Relaxed structures: In5AlAs2Sb4

One point defect at a time was put into In5AlAs2Sb4: Sb-on-In antisite (site 3 of 5); In vacancy (site 4 of 5); In-on-Sb antisite (site 1 of 4). The perfect cell has 24 atoms. Its lattice was held, and the atoms relaxed.

In5AlAs2Sb4 (Pm), relaxed in PBEsol:
{"group": "Pm", "cell": {"a": 7.731, "b": 4.465, "c": 10.935, "beta": 90.16}, "sites": [["Al", "1b", 0.5016, 0.5, 0.0055], ["As", "1a", 0.9951, 0, 0.7416], ["As", "1b", 0.8348, 0.5, 0.4186], ["In", "1a", 0.3227, 0, 0.6766], ["In", "1a", 0.6798, 0, 0.34], ["In", "1a", 0.9968, 0, 0.9828], ["In", "1b", 0.1546, 0.5, 0.3331], ["In", "1b", 0.8424, 0.5, 0.6615], ["Sb", "1a", 0.334, 0, 0.4208], ["Sb", "1a", 0.661, 0, 0.0819], ["Sb", "1b", 0.1723, 0.5, 0.0753], ["Sb", "1b", 0.5049, 0.5, 0.7624]]}

In5AlAs2Sb4 (Pm), relaxed in r2SCAN+D3(BJ)-ATM:
{"group": "Pm", "cell": {"a": 7.727, "b": 4.469, "c": 10.935, "beta": 90.16}, "sites": [["Al", "1b", 0.502, 0.5, 0.0057], ["As", "1a", 0.9948, 0, 0.7414], ["As", "1b", 0.8348, 0.5, 0.4185], ["In", "1a", 0.3228, 0, 0.6768], ["In", "1a", 0.6798, 0, 0.34], ["In", "1a", 0.997, 0, 0.9828], ["In", "1b", 0.1549, 0.5, 0.3329], ["In", "1b", 0.8422, 0.5, 0.6614], ["Sb", "1a", 0.3337, 0, 0.4209], ["Sb", "1a", 0.6606, 0, 0.0818], ["Sb", "1b", 0.1727, 0.5, 0.0749], ["Sb", "1b", 0.5046, 0.5, 0.7628]]}

A neutral Sb-on-In antisite (site 3 of 5) in In5AlAs2Sb4 (Pm), 24-atom cell, relaxed in r2SCAN:
24
Lattice="0 -8.9749 0 7.7591 -4.4875 0.0101 0.0143 4.4875 10.9805" pbc="T T T"
Al 3.801 -6.731 0.054
Al 3.843 -2.244 0.059
Sb 6.357 -6.731 0.734
Sb 6.394 -11.219 0.829
Sb 2.602 -8.982 0.888
Sb 2.602 -4.481 0.888
In 6.557 -11.219 3.649
Sb 6.691 -6.731 3.687
In 2.48 -4.536 3.714
In 2.48 0.049 3.714
Sb 5.143 -8.993 4.645
As 1.263 -6.731 4.617
Sb 5.143 -4.469 4.645
As 1.531 -2.244 4.679
In 1.278 -2.244 7.305
In 1.211 2.244 7.286
In 5.265 -8.964 7.46
In 5.265 -4.498 7.46
As 0.051 -4.474 8.129
As 0.051 -0.014 8.129
Sb 3.84 -6.731 8.378
Sb 3.884 -2.244 8.397
In 7.767 -8.967 10.781
In 7.767 -4.495 10.781

A neutral Sb-on-In antisite (site 3 of 5) in In5AlAs2Sb4 (Pm), 24-atom cell, relaxed in PBEsol:
24
Lattice="0 -8.9295 0 7.7314 -4.4648 0.0105 0.0149 4.4648 10.9348" pbc="T T T"
Al 3.813 -6.697 0.068
Al 3.838 -2.232 0.053
Sb 6.38 -11.162 0.821
Sb 6.368 -6.697 0.771
Sb 2.603 -8.935 0.882
Sb 2.603 -4.459 0.882
In 6.533 -11.162 3.626
Sb 6.637 -6.697 3.7
In 2.454 -4.517 3.689
In 2.454 0.052 3.689
Sb 5.101 -8.967 4.623
As 1.25 -6.697 4.6
Sb 5.101 -4.427 4.623
As 1.495 -2.232 4.637
In 1.279 -2.232 7.272
In 1.21 2.232 7.258
In 5.249 -8.921 7.426
In 5.249 -4.473 7.426
As 0.054 -4.453 8.095
As 0.054 -0.012 8.095
Sb 3.828 -6.697 8.334
Sb 3.878 -2.232 8.366
In 0.024 -4.454 10.727
In 0.024 -0.011 10.727

A neutral Sb-on-In antisite (site 3 of 5) in In5AlAs2Sb4 (Pm), 24-atom cell, relaxed in r2SCAN+D3(BJ)-ATM:
24
Lattice="0 -8.9377 0 7.7265 -4.4689 0.0108 0.0152 4.4689 10.9353" pbc="T T T"
Al 3.781 -6.703 0.058
Al 3.822 -2.234 0.061
Sb 6.326 -6.703 0.737
Sb 6.363 -11.172 0.826
Sb 2.586 -8.945 0.884
Sb 2.586 -4.462 0.884
In 6.52 -11.172 3.635
Sb 6.692 -6.703 3.674
In 2.469 -4.526 3.697
In 2.469 0.057 3.697
Sb 5.123 -8.944 4.62
As 1.249 -6.703 4.599
Sb 5.123 -4.463 4.62
As 1.558 -2.234 4.668
In 1.278 -2.234 7.28
In 1.204 2.234 7.256
In 5.241 -8.924 7.426
In 5.241 -4.483 7.426
As 0.051 -4.454 8.094
As 0.051 -0.015 8.094
Sb 3.82 -6.703 8.345
Sb 3.873 -2.234 8.365
In 7.73 -8.931 10.736
In 7.73 -4.476 10.736

A neutral In vacancy (site 4 of 5) in In5AlAs2Sb4 (Pm), 24-atom cell, relaxed in r2SCAN:
23
Lattice="0 -8.9749 0 7.7591 -4.4875 0.0101 0.0143 4.4875 10.9805" pbc="T T T"
Al 3.879 -6.731 0.039
Sb 6.398 -11.219 0.819
Sb 6.446 -6.731 0.836
Sb 2.618 -8.964 0.908
Sb 2.618 -4.498 0.908
In 6.655 -11.219 3.677
In 6.588 -6.731 3.684
In 2.425 -4.563 3.785
In 2.425 0.076 3.785
Sb 5.157 -8.99 4.647
Sb 5.157 -4.472 4.647
As 1.313 -2.244 4.627
As 1.269 -6.731 4.827
In 1.146 -2.244 7.339
In 5.34 -8.909 7.488
In 5.34 -4.553 7.488
As 0.167 -4.61 8.064
As 0.167 0.123 8.064
Sb 3.631 -6.731 8.297
Sb 3.868 -2.244 8.337
In 0.041 -4.471 10.68
In 0.041 -0.016 10.68
Al 3.84 2.244 10.978

A neutral In vacancy (site 4 of 5) in In5AlAs2Sb4 (Pm), 24-atom cell, relaxed in PBEsol:
23
Lattice="0 -8.9295 0 7.7314 -4.4648 0.0105 0.0149 4.4648 10.9348" pbc="T T T"
Al 3.865 -6.697 0.034
Sb 6.384 -11.162 0.813
Sb 6.434 -6.697 0.828
Sb 2.603 -8.921 0.911
Sb 2.603 -4.473 0.911
In 6.658 -11.162 3.667
In 6.566 -6.697 3.669
In 2.405 -4.555 3.782
In 2.405 0.09 3.782
Sb 5.139 -8.95 4.637
Sb 5.139 -4.444 4.637
As 1.315 -2.232 4.617
As 1.268 -6.697 4.904
In 1.117 -2.232 7.328
In 5.329 -8.833 7.478
In 5.329 -4.561 7.478
As 0.201 -4.644 7.991
As 0.201 0.18 7.991
Sb 3.534 -6.697 8.223
Sb 3.856 -2.232 8.285
In 0.043 -4.447 10.606
In 0.043 -0.018 10.606
Al 3.828 2.232 10.909

A neutral In vacancy (site 4 of 5) in In5AlAs2Sb4 (Pm), 24-atom cell, relaxed in r2SCAN+D3(BJ)-ATM:
23
Lattice="0 -8.9377 0 7.7265 -4.4689 0.0108 0.0152 4.4689 10.9353" pbc="T T T"
Al 3.863 -6.703 0.04
Sb 6.374 -11.172 0.811
Sb 6.423 -6.703 0.831
Sb 2.606 -8.927 0.91
Sb 2.606 -4.48 0.91
In 6.635 -11.172 3.661
In 6.56 -6.703 3.667
In 2.409 -4.549 3.777
In 2.409 0.08 3.777
Sb 5.135 -8.955 4.63
Sb 5.135 -4.452 4.63
As 1.309 -2.234 4.611
As 1.263 -6.703 4.842
In 1.135 -2.234 7.316
In 5.322 -8.864 7.464
In 5.322 -4.542 7.464
As 0.182 -4.614 8.014
As 0.182 0.145 8.014
Sb 3.586 -6.703 8.251
Sb 3.852 -2.234 8.301
In 0.044 -4.454 10.624
In 0.044 -0.015 10.624
Al 3.822 2.234 10.928

A neutral In-on-Sb antisite (site 1 of 4) in In5AlAs2Sb4 (Pm), 24-atom cell, relaxed in r2SCAN:
24
Lattice="0 -8.9749 0 7.7591 -4.4875 0.0101 0.0143 4.4875 10.9805" pbc="T T T"
Al 3.865 -6.731 0.059
Al 3.827 -2.244 0.157
Sb 6.41 -11.219 0.814
Sb 6.423 -6.731 0.818
Sb 2.616 -8.954 0.93
Sb 2.616 -4.509 0.93
In 6.586 -11.219 3.621
In 6.566 -6.731 3.65
In 2.474 -4.501 3.753
In 2.474 0.013 3.753
Sb 5.183 -8.99 4.591
As 1.273 -6.731 4.614
Sb 5.183 -4.472 4.591
As 1.287 -2.244 4.602
In 1.267 -6.731 7.25
In 1.25 -2.244 7.273
In 5.273 -8.915 7.38
In 5.273 -4.548 7.38
As 0.061 -4.484 8.138
As 0.061 -0.003 8.138
Sb 3.889 -2.244 8.359
In 3.829 -6.731 8.515
In 0.032 -4.483 10.786
In 0.032 -0.005 10.786

A neutral In-on-Sb antisite (site 1 of 4) in In5AlAs2Sb4 (Pm), 24-atom cell, relaxed in PBEsol:
24
Lattice="0 -8.9295 0 7.7314 -4.4648 0.0105 0.0149 4.4648 10.9348" pbc="T T T"
Al 3.851 -6.697 0.056
Al 3.812 -2.232 0.158
Sb 6.389 -11.162 0.811
Sb 6.402 -6.697 0.817
Sb 2.602 -8.908 0.927
Sb 2.602 -4.487 0.927
In 6.565 -11.162 3.609
In 6.544 -6.697 3.635
In 2.465 -4.476 3.741
In 2.465 0.011 3.741
Sb 5.162 -8.945 4.571
As 1.271 -6.697 4.598
Sb 5.162 -4.449 4.571
As 1.282 -2.232 4.583
In 1.259 -6.697 7.224
In 1.249 -2.232 7.241
In 5.256 -8.87 7.349
In 5.256 -4.525 7.349
As 0.063 -4.462 8.105
As 0.063 -0.003 8.105
Sb 3.877 -2.232 8.317
In 3.815 -6.697 8.469
In 0.033 -4.461 10.741
In 0.033 -0.003 10.741

A neutral In-on-Sb antisite (site 1 of 4) in In5AlAs2Sb4 (Pm), 24-atom cell, relaxed in r2SCAN+D3(BJ)-ATM:
24
Lattice="0 -8.9377 0 7.7265 -4.4689 0.0108 0.0152 4.4689 10.9353" pbc="T T T"
Al 3.848 -6.703 0.059
Al 3.806 -2.234 0.16
Sb 6.382 -11.172 0.809
Sb 6.396 -6.703 0.814
Sb 2.603 -8.915 0.929
Sb 2.603 -4.492 0.929
In 6.56 -11.172 3.604
In 6.54 -6.703 3.633
In 2.463 -4.482 3.74
In 2.463 0.014 3.74
Sb 5.161 -8.953 4.571
As 1.268 -6.703 4.597
Sb 5.161 -4.453 4.571
As 1.283 -2.234 4.583
In 1.264 -6.703 7.222
In 1.249 -2.234 7.242
In 5.25 -8.872 7.35
In 5.25 -4.534 7.35
As 0.063 -4.466 8.102
As 0.063 -0.003 8.102
Sb 3.877 -2.234 8.324
In 3.811 -6.703 8.484
In 0.034 -4.464 10.74
In 0.034 -0.005 10.74
